YHfRuIr (I4/mmm)

YHfRuIr was built from YHfIr2 (P4/mmm) by replacing 50% of the Ir by Ru in an ordered pattern.

Method
We optimised the atoms and lattice with plane-wave r2SCAN in our DFT code, keeping the symmetry. For comparison we relaxed it with the hybrid HSE06 (our DFT code), PBEsol (our DFT code) and the machine-learned potential MACE-MPA-0.

Computing times, on virtual CPUs of a shared AMD EPYC server
Method | k-points | One run
r2SCAN (our DFT code) | 9×9×9 | 1.8 min on 1 CPU
PBEsol (our DFT code) | 9×9×9 | 68 s on 1 CPU
OFR2 (VASP) | 9×9×9 | not given
r2SCAN+SOC (our DFT code) | 9×9×9 | 94 s on 2 CPUs
HSEsol (our DFT code) | 7×7×7 | 51 s on 8 CPUs
HSE06 (our DFT code) | 7×7×7 | 43 s on 8 CPUs
MACE-MPA-0 | n/a | under 1 s on 1 CPU
PBEsol+DMFT (w2dynamics) | 8×8×8 | not given
One run is the wall time to compute the 8-atom cell from scratch, at fixed geometry with those k-points, plus any analysis of its bands, orbitals and charges, which differs between methods. DMFT's k-points and times are for primitive cells, which can have fewer atoms, and one run covers its bands and all the iterations of its loop.

HSE06 tends to make a metal's bands too wide and its moments too large, so a GGA is often nearer to measurement. The density of states is a broadened average over interpolated bands, and can be 20% or more from the value at the Fermi level itself.

Structure
data_YHfRuIr
_symmetry_space_group_name_H-M 'I4/mmm'
_symmetry_Int_Tables_number 139
_cell_length_a 4.636
_cell_length_b 4.636
_cell_length_c 13.713
_cell_angle_alpha 90
_cell_angle_beta 90
_cell_angle_gamma 90
loop_
_atom_site_label
_atom_site_fract_x
_atom_site_fract_y
_atom_site_fract_z
Y1 0 0.5 0
Hf1 0 0.5 0.25
Ru1 0 0 0.1358
Ir1 0 0 0.3621

Properties
Property | r2SCAN | HSE06 | PBEsol | MACE-MPA-0
Formation energy (eV/atom) | −0.826 | −0.927 | −0.713 | −0.755
Volume per atom (Å³) | 18.42 | 18.34 | 17.98 | 18.63
Bulk modulus (GPa) | n/a | 170 | 168 | 161
Density of states within 0.4 eV of E_F (states/eV per atom) | 0.36 | 0.28 | 0.40 | n/a
Shear modulus (GPa) | n/a | 82 | 67 | 64
Debye temperature from elasticity (K) | n/a | 320 | 289 | 285

It has no band gap in r2SCAN. It has none in HSEsol or HSE06 either. Dynamical mean-field theory (PBEsol+DMFT in w2dynamics; U = 4.7 eV and J = 0.62 eV on Ru d) describes the paramagnet at 600 K. Such results depend on U and J. The paramagnet is a Fermi liquid. It has a mass enhancement of 1.1 and no large unscreened d moment.

Stability
At 0 K, r2SCAN finds no imaginary vibration at the zone centre. Its r2SCAN energy of mixing from YHfIr2 and YHfRu2 in the P4/mmm structure is −41 meV/atom.